Computed properties of Cs2SrMnBr6 (P-3m1)

The starting structure is a calculated one from the Alexandria database (agm004925165).

The geometry is from HSE06 (our DFT code, 420 eV cutoff) under symmetry constraints. Values from r2SCAN (our DFT code), the machine-learned potential PET-OMat-S and r2SCAN+rVV10 (our DFT code) follow a separate relaxation.

Computing times, on virtual CPUs of a shared Intel Xeon server
Method | k-points | One run
HSE06 (our DFT code) | 3×3×3 | 2.6 min on 2 CPUs
r2SCAN (our DFT code) | 4×4×4 | 2.7 min on 1 CPU
MGGAC (VASP) | 4×4×4 | not given
r2SCAN+rVV10 (our DFT code) | 4×4×4 | 42 s on 2 CPUs
r2SCANh (VASP) | 2×2×2 | not given
PET-OMat-S | n/a | under 1 s on 1 CPU
PBEsol+DMFT (w2dynamics) | 4×6×6 | not given
One run is the wall time to compute the 10-atom cell from scratch, at fixed geometry with those k-points, plus any analysis of its bands, orbitals and charges, which differs between methods. Semilocal runs correct the energies, forces and stresses of HSE06 (our DFT code) for a coarse k-mesh, and a single run's time leaves them out. DMFT's k-points and times are for primitive cells, which can have fewer atoms, and one run covers its bands and all the iterations of its loop.

The formation energy's elemental references include the Br2 molecule and antiferromagnetic fcc Mn. The HSE06 k-mesh is coarse, which can put its gap about 0.05 eV off. Bulk Cs2SrMnBr6 was computed with parallel spins. At its relaxed geometry under PBEsol, the lower of two antiparallel starts ends within 15 meV per magnetic atom, so the true order is left open.

{"space_group": "P-3m1 (No. 164)", "abc_angstrom": [7.94, 7.94, 7.345], "angles": [90, 90, 120], "sites": [["Mn", "1b", 0, 0, 0.5], ["Br", "6i", 0.3202, 0.1601, 0.2813], ["Sr", "1a", 0, 0, 0], ["Cs", "2d", 0.3333, 0.6667, 0.3247]]}

Sr has 6 Br at 3.02 Å; Mn has 6 Br at 2.73 Å.

Property | HSE06 | r2SCAN | PET-OMat-S | r2SCAN+rVV10
Band gap (eV) | 4.50 | 3.11 | n/a | 2.96
Formation energy (eV/atom) | −1.929 | −2.041 | −1.756 | −2.111
Spin moment per atom (μB) | 0.50 | 0.50 | n/a | 0.50
Volume per atom (Å³) | 40.10 | 38.56 | 41.06 | 36.35
Bulk modulus (GPa) | n/a | n/a | 8 | n/a
Harmonic-mean electron mass (m_e) | n/a | 1.877 | n/a | 1.653

LDA in the program GPAW disagrees on the band gap, giving 1.72 eV. PBEsol in our DFT code disagrees on the band gap, giving 1.79 eV. Dynamical mean-field theory (PBEsol+DMFT in w2dynamics; U = 6.8 eV and J = 0.76 eV on Mn d; a static U of 3 eV on Br p) describes the paramagnet at 600 K. Such results depend on U and J, and a gap is typically 0.6 eV off. The paramagnet is an insulator, whose states are 29% Mn d just below the gap and 3% just above. It has a gap of about 4.3 eV and unscreened d moments of up to 4.9 μB.

At 0 K, HSE06 finds no imaginary vibration at the zone centre, though PET-OMat-S finds a vibration that is very soft or unstable.